Relaxed structures: TiSe2

Hydrostatic pressure was applied to TiSe2. The atoms and the lattice relaxed at each pressure.

TiSe2 (P-3m1), at 4 GPa, relaxed in PBE+D3(BJ) (GPAW):
{"group": "P-3m1", "cell": {"a": 3.415, "c": 5.661}, "sites": [["Se", "2d", "1/3", "2/3", 0.2761], ["Ti", "1a", 0, 0, 0]]}
